Relaxed structures from a DFT study of interstitial W in InSe (R3m)

They can include metastable forms and reference structures, such as a clean host or a free molecule. Learned potentials proposed many of the starting structures, and made any amorphous part.

A periodic cell (In24Se24W, charge +4, atomic moments summing to 1.9 μB), relaxed in r2SCAN+rVV10:
49
Lattice="-8.0384 2.3205 -8.4174 -2.0096 -8.1217 -8.4174 -10.048 1.1602 8.4174" pbc="T T T"
In -9.998 -5.782 -14.072
Se -10.052 -3.456 -12.832
Se -6.059 -5.869 -9.822
Se -10.073 -5.797 -9.781
Se -8.095 -2.332 -9.806
Se -12.188 -2.205 -9.632
In -8.032 -4.655 -8.553
In -16.041 -4.719 -8.464
In -12.113 -4.712 -8.489
In -9.957 -1.111 -8.434
In -14.089 -1.117 -7.995
In -8.036 -4.685 -5.769
In -3.972 -4.691 -5.815
In -6.033 -1.099 -5.82
In -12.062 -4.636 -5.681
In -16.068 -4.651 -5.65
In -10.095 -1.129 -5.588
In -12.046 2.233 -5.609
In -14.065 -1.146 -5.19
Se -10.027 -5.792 -4.458
Se -14.055 -5.802 -4.378
Se -7.889 -2.4 -4.382
Se -4.175 -2.419 -4.41
Se -6.008 1.118 -4.399
Se -5.986 -5.669 -4.35
Se -16.162 -2.375 -4.302
Se -11.972 -2.393 -4.268
Se -9.999 1.187 -4.34
Se -14.085 1.285 -4.261
W -5.996 -3.453 -2.722
Se -11.998 -4.666 -1.379
Se -14.101 -1.192 -1.387
Se -16.055 2.38 -1.381
Se -7.875 -4.552 -1.266
Se -6.025 -1.281 -1.29
Se -10.121 -1.134 -1.347
Se -1.959 -1.15 -1.292
Se -12.071 2.248 -1.338
In -14.072 -3.536 -0.184
In -16.11 0.019 -0.189
In -10.09 -3.417 -0.073
In -8.147 0.015 -0.082
In -11.99 -6.933 -0.034
In -12.162 -0.061 -0.026
In -3.925 0.026 -0.036
In -10.038 -3.486 2.739
In -8.04 -0.001 2.732
In -12.005 0.017 2.8
Se -10.023 -1.179 4.028

A periodic cell (In24Se24W, charge +2, atomic moments summing to 1.8 μB), relaxed in r2SCAN+rVV10:
49
Lattice="-8.0384 2.3205 -8.4174 -2.0096 -8.1217 -8.4174 -10.048 1.1602 8.4174" pbc="T T T"
In -10.011 -5.797 -14.098
Se -10.013 -3.477 -12.837
Se -11.996 -2.346 -9.902
Se -6.041 -5.826 -9.767
Se -10.075 -5.807 -9.719
Se -8.086 -2.324 -9.745
In -16.049 -4.652 -8.499
In -12.114 -4.656 -8.477
In -8.038 -4.651 -8.506
In -10.047 -1.169 -8.407
In -14.034 -1.145 -8.249
In -6.006 -1.109 -5.757
In -8.009 -4.691 -5.724
In -3.983 -4.676 -5.714
In -16.048 -4.621 -5.696
In -12.065 -4.631 -5.676
In -10.057 -1.168 -5.555
In -12.059 2.28 -5.595
In -14.025 -1.142 -5.447
Se -10.036 -5.804 -4.454
Se -14.064 -5.783 -4.361
Se -16.073 -2.334 -4.36
Se -10.007 1.184 -4.354
Se -5.989 1.166 -4.424
Se -5.989 -5.68 -4.26
Se -12.025 -2.369 -4.286
Se -7.859 -2.412 -4.337
Se -4.159 -2.405 -4.313
Se -14.075 1.209 -4.294
W -6.032 -3.44 -2.54
Se -8.097 -4.663 -1.521
Se -6.039 -1.03 -1.538
Se -16.076 2.351 -1.35
Se -12.035 -4.647 -1.321
Se -14.094 -1.189 -1.33
Se -10.118 -1.133 -1.294
Se -12.068 2.248 -1.312
Se -2.021 -1.17 -1.24
In -14.078 -3.513 -0.085
In -10.037 -3.453 -0.069
In -16.106 0.015 -0.122
In -8.082 -0.027 -0.061
In -12.032 -6.949 -0.035
In -12.151 -0.046 0.028
In -4.031 0.016 -0.03
In -10.012 -3.49 2.728
In -8.034 -0.023 2.739
In -12.035 0.009 2.854
Se -10.026 -1.189 4.045

A periodic cell (In24Se24W, charge +2, atomic moments summing to 3.3 μB), relaxed in r2SCAN+rVV10:
49
Lattice="-8.0384 2.3205 -8.4174 -2.0096 -8.1217 -8.4174 -10.048 1.1602 8.4174" pbc="T T T"
In -10.017 -5.823 -14.078
Se -10.069 -3.489 -12.833
Se -6.044 -5.902 -9.816
Se -10.087 -5.784 -9.771
Se -8.087 -2.355 -9.795
Se -12.214 -2.185 -9.625
In -8.014 -4.695 -8.555
In -16.037 -4.68 -8.465
In -12.1 -4.662 -8.473
In -9.991 -1.103 -8.494
In -14.08 -1.047 -8.025
In -4.022 -4.768 -5.806
In -8.014 -4.739 -5.773
In -6.039 -1.115 -5.83
In -16.063 -4.626 -5.66
In -12.044 -4.621 -5.675
In -10.136 -1.117 -5.665
In -11.965 2.329 -5.63
In -14.065 -1.117 -5.267
Se -14.05 -5.783 -4.378
Se -10.024 -5.787 -4.434
Se -7.915 -2.418 -4.433
Se -4.17 -2.435 -4.441
Se -5.991 1.108 -4.419
Se -6.004 -5.644 -4.259
Se -16.142 -2.37 -4.286
Se -11.976 -2.369 -4.283
Se -9.968 1.109 -4.337
Se -14.028 1.286 -4.278
W -6.066 -3.434 -2.828
Se -14.086 -1.189 -1.368
Se -1.936 -1.151 -1.359
Se -16.047 2.383 -1.369
Se -11.996 -4.66 -1.349
Se -6.071 -1.266 -1.288
Se -10.108 -1.122 -1.293
Se -12.057 2.266 -1.314
Se -7.893 -4.525 -1.215
In -14.092 -3.554 -0.173
In -16.11 0.018 -0.194
In -12.012 -6.951 -0.031
In -10.087 -3.413 -0.03
In -3.966 -0.068 -0.029
In -12.152 -0.044 0.002
In -8.101 0.03 -0.043
In -10.041 -3.501 2.768
In -12.014 0.021 2.819
In -8.011 -0.012 2.761
Se -10.033 -1.181 4.045

A periodic cell (In24Se24W), relaxed in r2SCAN+rVV10:
49
Lattice="-8.0384 2.3205 -8.4174 -2.0096 -8.1217 -8.4174 -10.048 1.1602 8.4174" pbc="T T T"
In -10.141 -5.815 -14.117
Se -10.031 -3.517 -12.815
Se -12.039 -2.471 -10.273
Se -10.044 -5.815 -9.659
Se -8.149 -2.257 -9.58
Se -6.016 -5.983 -9.543
In -12.04 -4.514 -8.475
In -4.028 -4.69 -8.39
In -16.062 -4.576 -8.436
In -8.021 -4.646 -8.44
In -6.065 -1.16 -8.394
In -10.226 -1.037 -8.268
In -13.822 -1.029 -8.224
In -16.101 -4.581 -5.668
In -8.078 -4.649 -5.673
In -12.051 -4.538 -5.665
In -18.058 -1.218 -5.666
In -4.048 -4.703 -5.596
In -6.107 -1.142 -5.603
In -10.05 -1.144 -5.493
In -12.088 2.29 -5.457
In -14.123 -1.176 -5.443
Se -10.09 -5.814 -4.414
Se -14.061 -5.722 -4.43
Se -6.072 1.218 -4.437
Se -6.1 -5.78 -4.329
Se -8.052 -2.379 -4.321
Se -4.01 -2.298 -4.33
Se -16.146 -2.361 -4.236
Se -12.056 -2.326 -4.232
Se -14.105 1.158 -4.189
Se -10.019 1.183 -4.228
Se -6.116 -1.068 -1.863
Se -1.867 -1.096 -1.91
W -3.997 -2.316 -1.631
Se -12.041 -4.639 -1.261
Se -7.849 -4.539 -1.184
Se -14.098 -1.192 -1.22
Se -10.025 -1.163 -1.209
Se -16.077 2.336 -1.232
Se -12.043 2.321 -1.232
In -7.893 -0.068 -0.054
In -0.14 -0.067 -0.097
In -9.98 -3.527 -0.016
In -12.068 -0.013 0.019
In -4.022 -0.282 0.195
In -11.993 0.045 2.802
In -7.941 -0.025 2.754
Se -9.976 -1.189 3.967

A periodic cell (In24Se24W, atomic moments summing to 1.7 μB), relaxed in r2SCAN+rVV10:
49
Lattice="-8.0384 2.3205 -8.4174 -2.0096 -8.1217 -8.4174 -10.048 1.1602 8.4174" pbc="T T T"
In -10.08 -5.824 -14.167
Se -10.02 -3.5 -12.913
Se -11.919 -2.583 -10.207
Se -10.047 -5.812 -9.663
Se -6.067 -5.781 -9.731
Se -8.182 -2.269 -9.672
In -12.1 -4.625 -8.478
In -10.356 -1.071 -8.5
In -6.137 -1.149 -8.477
In -16.012 -4.614 -8.435
In -8.055 -4.583 -8.431
In -13.389 -0.902 -8.172
In -4.047 -4.72 -5.699
In -12.082 -4.549 -5.673
In -9.95 -1.194 -5.667
In -6.147 -1.165 -5.694
In -8.008 -4.672 -5.641
In -16.107 -4.605 -5.641
In -14.16 -1.219 -5.513
Se -10.087 -5.801 -4.453
Se -14.073 -5.763 -4.371
Se -10.081 1.196 -4.442
Se -6.071 1.159 -4.439
Se -4.173 -2.417 -4.332
Se -12.015 -2.299 -4.339
Se -14.059 1.193 -4.334
Se -6.006 -5.708 -4.207
Se -16.186 -2.379 -4.232
Se -7.79 -2.516 -4.114
W -5.922 -3.497 -2.449
Se -6.1 -0.982 -1.642
Se -7.979 -4.663 -1.434
Se -1.973 -1.091 -1.439
Se -11.99 -4.592 -1.297
Se -14.129 -1.173 -1.26
Se -10.121 -1.12 -1.267
Se -12.07 2.225 -1.257
Se -16.03 2.342 -1.303
In -4.042 -0.056 -0.172
In -12.047 -6.949 -0.103
In -14.075 -3.525 -0.065
In -9.923 -3.448 -0.06
In -8.05 -0.048 -0.044
In -12.153 -0.057 0.075
In -9.989 -3.507 2.727
In -4.06 -0.103 2.672
In -8.015 -0.025 2.752
In -12.057 -0.001 2.892
Se -10.021 -1.196 4.041

A periodic cell (In24Se24W, charge -2), relaxed in r2SCAN+rVV10:
49
Lattice="-8.0384 2.3205 -8.4174 -2.0096 -8.1217 -8.4174 -10.048 1.1602 8.4174" pbc="T T T"
In -10.132 -5.857 -14.136
Se -10.049 -3.557 -12.836
Se -12.058 -2.479 -10.248
Se -10.06 -5.799 -9.655
Se -6.044 -5.932 -9.612
Se -8.179 -2.18 -9.524
In -16.076 -4.574 -8.459
In -8.039 -4.609 -8.505
In -4.054 -4.677 -8.447
In -11.991 -4.458 -8.423
In -13.837 -0.959 -8.295
In -10.334 -0.879 -8.27
In -8.098 -4.782 -5.751
In -4.05 -4.755 -5.66
In -16.091 -4.584 -5.699
In -12.006 -4.53 -5.618
In -18.074 -1.2 -5.643
In -6.063 -1.176 -5.629
In -11.998 2.234 -5.559
In -10.086 -1.164 -5.518
In -14.106 -1.139 -5.499
Se -14.055 -5.758 -4.493
Se -8.059 -2.454 -4.484
Se -6.046 1.196 -4.464
Se -6.092 -5.819 -4.379
Se -3.951 -2.353 -4.443
Se -10.074 -5.771 -4.317
Se -16.123 -2.364 -4.273
Se -14.102 1.192 -4.273
Se -12.084 -2.307 -4.2
Se -9.961 1.127 -4.194
Se -6.182 -1.319 -2.227
Se -1.957 -0.999 -1.948
W -4.046 -2.284 -1.75
Se -12.027 -4.622 -1.239
Se -7.885 -4.543 -1.184
Se -14.033 -1.143 -1.229
Se -9.837 -1.115 -1.181
Se -16.099 2.355 -1.245
Se -12.007 2.359 -1.198
In -0.227 -0.076 -0.109
In -9.97 -3.455 -0.005
In -16.078 0.025 0.002
In -11.915 -0.011 -0.03
In -7.491 -0.026 -0.005
In -4.449 -0.248 0.129
In -11.919 -0.02 2.749
In -8.134 -0.008 2.754
Se -10.067 -1.266 4.138

A periodic cell (In24Se24W, charge -2, atomic moments summing to 1.1 μB), relaxed in r2SCAN+rVV10:
49
Lattice="-8.0384 2.3205 -8.4174 -2.0096 -8.1217 -8.4174 -10.048 1.1602 8.4174" pbc="T T T"
In -10.108 -5.837 -14.188
Se -10.006 -3.519 -12.91
Se -11.851 -2.393 -10.485
Se -10.153 -5.746 -9.57
Se -8.149 -2.248 -9.578
Se -6.071 -5.991 -9.51
In -16.109 -4.583 -8.494
In -4.065 -4.693 -8.411
In -8.082 -4.63 -8.431
In -12.169 -4.23 -8.447
In -6.065 -1.15 -8.432
In -13.629 -1.286 -8.266
In -10.223 -0.925 -8.296
In -8.099 -4.684 -5.663
In -16.128 -4.584 -5.724
In -11.978 -4.587 -5.653
In -4.061 -4.704 -5.62
In -6.121 -1.132 -5.648
In -14.101 -1.186 -5.499
In -10.09 -1.196 -5.529
In -12.112 2.264 -5.477
Se -14.095 -5.716 -4.486
Se -8.046 -2.384 -4.353
Se -4.03 -2.282 -4.411
Se -6.071 1.205 -4.439
Se -10.034 -5.864 -4.306
Se -6.091 -5.799 -4.343
Se -16.148 -2.376 -4.272
Se -10.002 1.17 -4.285
Se -12.069 -2.348 -4.199
Se -14.106 1.132 -4.159
Se -1.919 -1.01 -2.074
Se -6.147 -1.131 -1.89
W -3.975 -2.287 -1.724
Se -16.121 2.327 -1.279
Se -12.057 -4.64 -1.239
Se -7.845 -4.55 -1.212
Se -14.077 -1.187 -1.23
Se -9.951 -1.121 -1.214
Se -12.049 2.355 -1.237
In -0.256 -0.136 -0.154
In -9.957 -3.495 -0.066
In -12.015 0.015 -0.029
In -7.771 -0.021 -0.031
In -4.079 -0.341 0.197
In -9.983 -3.527 2.697
In -7.938 -0.04 2.775
In -12.002 0.051 2.752
Se -10.011 -1.205 3.96

A periodic cell (In24Se24W, charge -4), relaxed in r2SCAN+rVV10:
49
Lattice="-8.0384 2.3205 -8.4174 -2.0096 -8.1217 -8.4174 -10.048 1.1602 8.4174" pbc="T T T"
In -10.116 -5.939 -14.179
Se -9.968 -3.613 -12.968
Se -11.663 -2.331 -10.627
Se -6.11 -5.956 -9.465
Se -10.207 -5.696 -9.514
Se -8.161 -2.231 -9.478
In -16.122 -4.598 -8.473
In -4.099 -4.684 -8.355
In -8.127 -4.64 -8.387
In -12.202 -4.091 -8.409
In -6.036 -1.151 -8.404
In -13.592 -1.427 -8.279
In -10.36 -0.904 -8.287
In -16.079 -4.576 -5.705
In -17.982 -1.175 -5.653
In -8.148 -4.812 -5.619
In -11.844 -4.656 -5.63
In -4.039 -4.724 -5.566
In -6.08 -1.136 -5.635
In -10.143 -1.223 -5.525
In -14.111 -1.057 -5.534
In -12.02 2.218 -5.497
Se -14.059 -5.728 -4.483
Se -8.057 -2.42 -4.461
Se -3.969 -2.26 -4.471
Se -6.037 1.201 -4.436
Se -6.069 -5.822 -4.316
Se -16.1 -2.375 -4.254
Se -12.125 -2.334 -4.203
Se -9.938 1.095 -4.196
Se -14.124 1.224 -4.158
Se -9.981 -5.821 -4.029
Se -6.212 -1.386 -2.155
Se -2.034 -0.857 -1.945
W -4.045 -2.291 -1.769
Se -16.129 2.312 -1.269
Se -7.88 -4.566 -1.173
Se -14.026 -1.169 -1.183
Se -12.034 2.362 -1.17
Se -12.042 -4.602 -1.145
Se -9.811 -1.082 -1.144
In -0.259 -0.125 -0.132
In -9.923 -3.435 0.003
In -11.904 0.012 -0.005
In -7.532 0.054 0.066
In -4.583 -0.383 0.211
In -11.904 0.033 2.767
In -8.133 0.07 2.866
Se -10.107 -1.281 4.178

A periodic cell (In24Se24W, charge -4, atomic moments summing to 1.1 μB), relaxed in r2SCAN+rVV10:
49
Lattice="-8.0384 2.3205 -8.4174 -2.0096 -8.1217 -8.4174 -10.048 1.1602 8.4174" pbc="T T T"
In -10.072 -5.81 -14.179
Se -9.965 -3.51 -12.872
Se -11.736 -2.323 -10.588
Se -6.115 -6.006 -9.455
Se -10.195 -5.736 -9.488
Se -8.18 -2.268 -9.521
In -16.106 -4.598 -8.496
In -8.333 1.961 -8.538
In -4.058 -4.767 -8.379
In -8.117 -4.647 -8.379
In -12.213 -4.095 -8.399
In -6.058 -1.192 -8.436
In -10.168 -0.679 -8.29
In -13.507 -1.433 -8.221
In -16.104 -4.561 -5.728
In -17.996 -1.199 -5.694
In -6.142 -1.118 -5.664
In -8.131 -4.738 -5.609
In -4.03 -4.724 -5.588
In -11.823 -4.576 -5.627
In -10.188 -1.15 -5.542
In -14.124 -1.065 -5.494
In -12.068 2.246 -5.443
Se -14.046 -5.671 -4.533
Se -4.047 -2.274 -4.462
Se -8.111 -2.365 -4.431
Se -6.03 1.2 -4.433
Se -6.071 -5.787 -4.311
Se -16.134 -2.377 -4.248
Se -12.12 -2.312 -4.161
Se -9.943 1.178 -4.225
Se -9.977 -5.851 -4.096
Se -14.1 1.211 -4.064
Se -2.076 -0.87 -2.107
Se -6.218 -1.291 -2.041
W -4.03 -2.288 -1.761
Se -16.09 2.276 -1.283
Se -12.055 -4.752 -1.162
Se -7.848 -4.558 -1.166
Se -14.047 -1.238 -1.189
Se -12.015 2.337 -1.165
Se -9.881 -1.123 -1.111
In -9.969 -3.53 -0.041
In -11.981 -0.013 0.013
In -7.608 -0.013 0.045
In -4.437 -0.398 0.226
In -11.976 0.058 2.795
In -7.984 0.022 2.874
Se -10.044 -1.234 4.053

A periodic cell (In24Se24W, charge -3, atomic moments summing to 0.5 μB), relaxed in r2SCAN+rVV10:
49
Lattice="-8.0384 2.3205 -8.4174 -2.0096 -8.1217 -8.4174 -10.048 1.1602 8.4174" pbc="T T T"
In -10.111 -5.86 -14.175
Se -9.984 -3.552 -12.925
Se -11.757 -2.366 -10.594
Se -6.106 -6.017 -9.482
Se -10.196 -5.723 -9.499
Se -8.155 -2.25 -9.535
In -16.101 -4.584 -8.455
In -4.089 -4.728 -8.396
In -8.105 -4.645 -8.411
In -12.233 -4.133 -8.38
In -6.055 -1.169 -8.404
In -13.591 -1.464 -8.253
In -10.293 -0.939 -8.301
In -16.072 -4.568 -5.678
In -17.992 -1.196 -5.686
In -8.125 -4.725 -5.64
In -4.035 -4.703 -5.607
In -11.9 -4.645 -5.611
In -6.106 -1.117 -5.625
In -14.128 -1.055 -5.519
In -10.119 -1.143 -5.522
In -12.095 2.271 -5.449
Se -14.078 -5.731 -4.414
Se -8.08 -2.377 -4.408
Se -4.004 -2.264 -4.434
Se -6.058 1.224 -4.437
Se -6.072 -5.767 -4.329
Se -16.121 -2.359 -4.24
Se -12.091 -2.307 -4.234
Se -9.972 1.181 -4.227
Se -9.977 -5.856 -4.144
Se -14.102 1.209 -4.074
Se -6.189 -1.282 -2.032
Se -1.936 -1.013 -1.931
W -4.03 -2.325 -1.735
Se -16.092 2.302 -1.264
Se -12.05 -4.628 -1.221
Se -7.881 -4.568 -1.194
Se -14.056 -1.201 -1.192
Se -12.039 2.359 -1.181
Se -9.886 -1.099 -1.14
In -0.195 -0.122 -0.134
In -9.95 -3.479 -0.032
In -11.979 0.011 0.001
In -7.618 0.001 0.029
In -4.425 -0.406 0.232
In -11.96 0.068 2.779
In -7.987 0 2.852
Se -10.047 -1.231 4.057

A periodic cell (In24Se24W, charge -1, atomic moments summing to 0.6 μB), relaxed in r2SCAN+rVV10:
49
Lattice="-8.0384 2.3205 -8.4174 -2.0096 -8.1217 -8.4174 -10.048 1.1602 8.4174" pbc="T T T"
In -10.14 -5.826 -14.159
Se -10.043 -3.533 -12.835
Se -12.069 -2.476 -10.251
Se -10.049 -5.806 -9.666
Se -6.033 -5.961 -9.575
Se -8.161 -2.215 -9.589
In -16.064 -4.57 -8.463
In -8.03 -4.614 -8.487
In -12.014 -4.485 -8.454
In -4.039 -4.687 -8.425
In -6.049 -1.15 -8.43
In -13.81 -1.014 -8.274
In -10.272 -0.978 -8.291
In -8.082 -4.679 -5.725
In -16.102 -4.58 -5.699
In -12.036 -4.548 -5.653
In -18.068 -1.218 -5.677
In -4.051 -4.722 -5.633
In -6.093 -1.155 -5.639
In -14.1 -1.197 -5.485
In -10.07 -1.17 -5.525
In -12.086 2.276 -5.503
Se -14.071 -5.737 -4.467
Se -6.07 1.211 -4.472
Se -10.071 -5.814 -4.402
Se -6.103 -5.788 -4.362
Se -8.049 -2.401 -4.385
Se -4.002 -2.321 -4.379
Se -16.141 -2.364 -4.264
Se -10.011 1.164 -4.258
Se -12.057 -2.336 -4.214
Se -14.106 1.138 -4.223
Se -6.141 -1.133 -2.022
Se -1.897 -1.055 -1.97
W -4.008 -2.276 -1.693
Se -12.037 -4.63 -1.27
Se -16.08 2.346 -1.254
Se -7.863 -4.533 -1.199
Se -14.065 -1.176 -1.239
Se -9.931 -1.129 -1.199
Se -12.021 2.346 -1.234
In -7.703 -0.05 -0.05
In -0.192 -0.079 -0.134
In -9.978 -3.494 -0.032
In -12.003 -0.003 -0.018
In -4.197 -0.269 0.167
In -7.989 -0.039 2.749
In -11.989 0.018 2.764
Se -10.013 -1.214 4

A periodic cell (In24Se24W, charge +1, atomic moments summing to 1 μB), relaxed in r2SCAN+rVV10:
49
Lattice="-8.0384 2.3205 -8.4174 -2.0096 -8.1217 -8.4174 -10.048 1.1602 8.4174" pbc="T T T"
In -10.028 -5.804 -14.108
Se -10.01 -3.482 -12.846
Se -12.037 -2.309 -9.942
Se -6.036 -5.826 -9.758
Se -10.074 -5.802 -9.707
Se -8.112 -2.312 -9.722
In -16.046 -4.597 -8.503
In -12.119 -4.612 -8.502
In -8.033 -4.643 -8.505
In -10.117 -1.147 -8.402
In -14.083 -1.167 -8.235
In -7.997 -4.741 -5.73
In -3.999 -4.691 -5.708
In -16.054 -4.617 -5.694
In -12.069 -4.616 -5.7
In -6.056 -1.148 -5.745
In -9.985 -1.166 -5.559
In -12.042 2.342 -5.59
In -14.015 -1.154 -5.44
Se -10.056 -5.827 -4.484
Se -14.056 -5.77 -4.366
Se -10.016 1.194 -4.362
Se -6.003 1.15 -4.441
Se -7.848 -2.509 -4.3
Se -11.999 -2.366 -4.299
Se -4.168 -2.41 -4.319
Se -16.078 -2.336 -4.337
Se -14.066 1.209 -4.31
Se -5.985 -5.645 -4.215
W -6.024 -3.387 -2.507
Se -8.132 -4.678 -1.609
Se -5.995 -1.035 -1.544
Se -12.025 -4.641 -1.311
Se -14.086 -1.185 -1.308
Se -10.11 -1.137 -1.277
Se -1.997 -1.149 -1.27
Se -16.061 2.345 -1.334
Se -12.076 2.253 -1.304
In -14.074 -3.521 -0.078
In -9.994 -3.476 -0.071
In -16.118 0.008 -0.109
In -8.046 -0.038 -0.075
In -12.028 -6.955 -0.044
In -12.139 -0.034 0.043
In -4.017 -0.002 -0.014
In -10.001 -3.491 2.729
In -8.037 -0.05 2.724
In -12.056 0.008 2.87
Se -10.035 -1.19 4.048

A periodic cell (In24Se24W, charge +1, atomic moments summing to 2.3 μB), relaxed in r2SCAN+rVV10:
49
Lattice="-8.0384 2.3205 -8.4174 -2.0096 -8.1217 -8.4174 -10.048 1.1602 8.4174" pbc="T T T"
In -10.037 -5.818 -14.119
Se -10.021 -3.498 -12.855
Se -11.973 -2.366 -9.962
Se -6.041 -5.885 -9.73
Se -10.073 -5.774 -9.699
Se -8.08 -2.348 -9.711
In -8.012 -4.676 -8.462
In -4.056 -4.71 -8.471
In -16.034 -4.626 -8.501
In -12.12 -4.623 -8.481
In -10.09 -1.137 -8.457
In -13.883 -0.96 -8.24
In -7.985 -4.718 -5.672
In -4.042 -4.725 -5.682
In -16.053 -4.617 -5.702
In -12.072 -4.606 -5.682
In -6.039 -1.128 -5.725
In -10.077 -1.149 -5.615
In -14.047 -1.128 -5.457
Se -10.064 -5.811 -4.459
Se -14.063 -5.783 -4.373
Se -10.018 1.157 -4.382
Se -5.998 1.174 -4.439
Se -16.087 -2.355 -4.335
Se -7.87 -2.433 -4.297
Se -4.159 -2.407 -4.315
Se -12.024 -2.349 -4.3
Se -14.034 1.232 -4.331
Se -6.004 -5.623 -4.12
W -6.038 -3.432 -2.519
Se -6.12 -0.954 -1.628
Se -8.092 -4.656 -1.505
Se -1.959 -1.174 -1.365
Se -12.033 -4.634 -1.291
Se -14.109 -1.207 -1.293
Se -10.129 -1.136 -1.279
Se -12.064 2.238 -1.298
Se -16.054 2.337 -1.335
In -10.004 -3.458 -0.054
In -4.045 -0.148 -0.082
In -16.119 0.01 -0.089
In -8.087 -0.003 -0.07
In -12.157 -0.055 0.044
In -10.006 -3.507 2.737
In -8.011 -0.03 2.73
In -3.981 0.031 2.751
In -12.038 -0.007 2.867
Se -10.011 -1.196 4.039
In -10.029 1.155 8.36

A periodic cell (In24Se24W, charge +3, atomic moments summing to 2.6 μB), relaxed in r2SCAN+rVV10:
49
Lattice="-8.0384 2.3205 -8.4174 -2.0096 -8.1217 -8.4174 -10.048 1.1602 8.4174" pbc="T T T"
In -10.005 -5.786 -14.081
Se -10.05 -3.458 -12.832
Se -6.052 -5.872 -9.814
Se -10.079 -5.807 -9.786
Se -8.093 -2.335 -9.801
Se -12.199 -2.21 -9.614
In -8.04 -4.667 -8.562
In -16.047 -4.699 -8.469
In -12.105 -4.705 -8.476
In -9.973 -1.128 -8.434
In -14.091 -1.117 -8.005
In -8.046 -4.697 -5.785
In -3.961 -4.686 -5.812
In -6.017 -1.093 -5.827
In -16.064 -4.628 -5.661
In -12.053 -4.623 -5.673
In -10.108 -1.133 -5.593
In -12.059 2.205 -5.615
In -14.069 -1.142 -5.238
Se -14.054 -5.788 -4.373
Se -10.023 -5.788 -4.438
Se -5.986 -5.674 -4.361
Se -7.885 -2.4 -4.412
Se -4.147 -2.403 -4.413
Se -6.003 1.125 -4.411
Se -16.154 -2.369 -4.283
Se -11.978 -2.38 -4.256
Se -10.001 1.181 -4.34
Se -14.082 1.279 -4.238
W -6 -3.465 -2.804
Se -12.002 -4.671 -1.37
Se -14.094 -1.189 -1.387
Se -16.061 2.377 -1.38
Se -6.042 -1.292 -1.265
Se -1.975 -1.16 -1.289
Se -10.114 -1.136 -1.331
Se -12.068 2.262 -1.334
Se -7.872 -4.542 -1.246
In -14.069 -3.533 -0.18
In -16.107 0.018 -0.191
In -10.083 -3.427 -0.06
In -8.138 0.013 -0.06
In -12.001 -6.944 -0.028
In -12.155 -0.049 -0.025
In -3.951 0.012 -0.038
In -10.027 -3.491 2.743
In -8.033 -0.002 2.749
In -11.993 0.037 2.794
Se -10.03 -1.177 4.035

A periodic cell (In24Se24W, charge +1, atomic moments summing to 0.8 μB), relaxed in r2SCAN+rVV10:
49
Lattice="-8.0384 2.3205 -8.4174 -2.0096 -8.1217 -8.4174 -10.048 1.1602 8.4174" pbc="T T T"
In -9.972 -5.765 -14.029
Se -10.007 -3.41 -12.847
Se -10.069 -5.669 -10.127
Se -6.029 -5.805 -9.675
Se -8.013 -2.378 -9.668
Se -12.056 -2.303 -9.681
In -16.053 -4.722 -8.368
In -8.088 -4.729 -8.421
In -12.043 -4.627 -8.434
In -10.013 -1.174 -8.428
In -8.037 2.272 -8.398
In -14.092 -1.137 -5.667
In -12.061 -4.728 -5.625
In -8.071 -4.672 -5.628
In -16.027 -4.639 -5.573
In -4.032 -4.596 -5.64
In -10.041 -1.239 -5.642
In -5.982 -1.177 -5.648
Se -12.103 -2.375 -4.452
Se -6.03 -5.785 -4.378
Se -16.107 -2.281 -4.406
Se -7.994 -2.348 -4.403
Se -5.987 1.142 -4.353
Se -10.053 -5.743 -4.252
Se -14.009 1.113 -4.263
Se -10.029 1.149 -4.338
Se -14.048 -5.759 -4.247
Se -4.082 -2.355 -4.228
Se -10.057 -1.469 -1.951
W -10.043 0.905 -1.652
Se -12.019 2.443 -1.651
Se -12.073 -4.694 -1.25
Se -2.026 -1.174 -1.254
Se -8.013 -4.724 -1.249
Se -13.874 -1.107 -1.183
Se -6.177 -1.07 -1.172
Se -16.052 2.274 -1.241
In -10.046 -3.465 -0.089
In -14.055 -3.459 0.002
In -6.054 -3.44 -0.02
In -15.998 -0.074 -0.007
In -4.058 -0.019 0.002
In -11.84 0.034 0.234
In -8.227 0.071 0.223
In -10.035 -3.358 2.73
In -4.068 0.017 2.796
In -12.114 -0.005 3.001
In -7.984 0.024 2.985
Se -10.031 -1.163 4.177

A periodic cell (In24Se24W, charge -2), relaxed in r2SCAN+rVV10:
49
Lattice="-8.0384 2.3205 -8.4174 -2.0096 -8.1217 -8.4174 -10.048 1.1602 8.4174" pbc="T T T"
In -10.013 -5.687 -14.132
Se -10.059 -3.402 -12.823
Se -11.849 -2.458 -9.911
Se -6.096 -5.84 -9.679
Se -8.013 -2.322 -9.702
Se -10.029 -6.07 -9.583
In -16.027 -4.438 -8.59
In -13.876 -1.478 -8.628
In -11.937 -4.744 -8.527
In -8.171 -4.71 -8.487
In -4.091 -4.652 -8.472
In -10.046 -1.177 -8.479
W -16.092 -1.987 -7.157
In -12.156 -4.457 -5.77
In -4.009 -4.571 -5.694
In -8.081 -4.539 -5.711
In -16.161 -4.348 -5.691
In -10.083 -1.054 -5.692
In -6.04 -1.074 -5.693
In -14.184 -0.956 -5.502
Se -14.163 -5.672 -4.517
Se -6.036 -5.694 -4.43
Se -10.132 -5.617 -4.424
Se -4.053 -2.256 -4.418
Se -12.074 -2.186 -4.401
Se -8.059 -2.207 -4.432
Se -6.018 1.243 -4.446
Se -10.003 1.255 -4.409
Se -14.044 1.348 -4.231
Se -16.08 -2.241 -4.066
Se -8.047 -4.61 -1.685
Se -12.285 -4.725 -1.485
Se -2.07 -1.161 -1.282
Se -14.055 -1.149 -1.273
Se -12.048 2.298 -1.278
Se -16.066 2.355 -1.297
Se -5.994 -1.303 -1.225
Se -10.068 -1.233 -1.241
In -10.229 -3.724 -0.245
In -16.066 0.03 -0.044
In -11.998 -0.025 -0.005
In -4.106 -0.046 0.024
In -8.036 -1.528 0.565
In -8.067 0.173 2.749
In -12.065 0.078 2.765
In -4.035 0.063 2.802
In -9.977 -3.312 2.906
Se -10.119 -0.998 4.166
In -10.078 1.164 8.345
